Tetragonal MnPt4Ni4 from first principles

MnPt4Ni4 was built from MoPt4Ni4 (I4/mmm) by replacing Mo by Mn.

Method
PBEsol: plane-wave DFT (our DFT code), gave the structure
HSE06: hybrid DFT (our DFT code), relaxed for itself
PET-OMat-S: machine-learned potential, relaxed for itself

Computing times, on virtual CPUs of a shared AMD EPYC server
Method | k-points | One run
PBEsol (our DFT code) | 10×10×10 | 2.4 min on 1 CPU
r2SCAN (VASP) | 10×10×10 | not given
HSE06 (our DFT code) | 10×10×10 | 2.8 min on 16 CPUs
PET-OMat-S | n/a | under 1 s on 1 CPU
One run is the wall time to compute the 9-atom cell from scratch, at fixed geometry with those k-points, plus any analysis of its bands, orbitals and charges, which differs between methods.

The formation energy's elemental references include antiferromagnetic fcc Mn. HSE06 tends to make a metal's bands too wide and its moments too large, so a GGA is often nearer to measurement. The density of states is a broadened average over interpolated bands, and can be 20% or more from the value at the Fermi level itself. Bulk MnPt4Ni4 was computed with parallel spins. At its relaxed geometry under PBEsol, the lower of two antiparallel starts ends about 45 meV per magnetic atom higher, and no other order was tried.

Structure
The crystal is tetragonal (I4/mmm). Its primitive cell in extended XYZ format, in Å:
9
Lattice="-3.9704 3.9704 1.8343 3.9704 -3.9704 1.8343 3.9704 3.9704 -1.8343" pbc="T T T"
Ni 2.713 0 0
Ni 5.228 0 0
Ni 0 2.713 0
Ni 0 5.228 0
Mn 0 0 0
Pt 2.65 2.65 0
Pt 1.32 1.32 1.834
Pt 1.32 -1.32 1.834
Pt -1.32 1.32 1.834

Properties
Property | PBEsol | HSE06 | PET-OMat-S
Formation energy (eV/atom) | −0.107 | n/a | −0.134
Spin moment per atom (μB) | 0.73 | 1.00 | n/a
Volume per atom (Å³) | 12.85 | n/a | 13.39
Bulk modulus (GPa) | n/a | n/a | 182
Density of states at E_F (states/eV per atom) | 1.19 | 0.44 | n/a

It has no band gap in PBEsol, and the states at the Fermi level are mainly Ni d and Pt d. It has none in HSE06 either.

Stability
At 0 K, PET-OMat-S finds no imaginary vibration in a supercell of 72 atoms.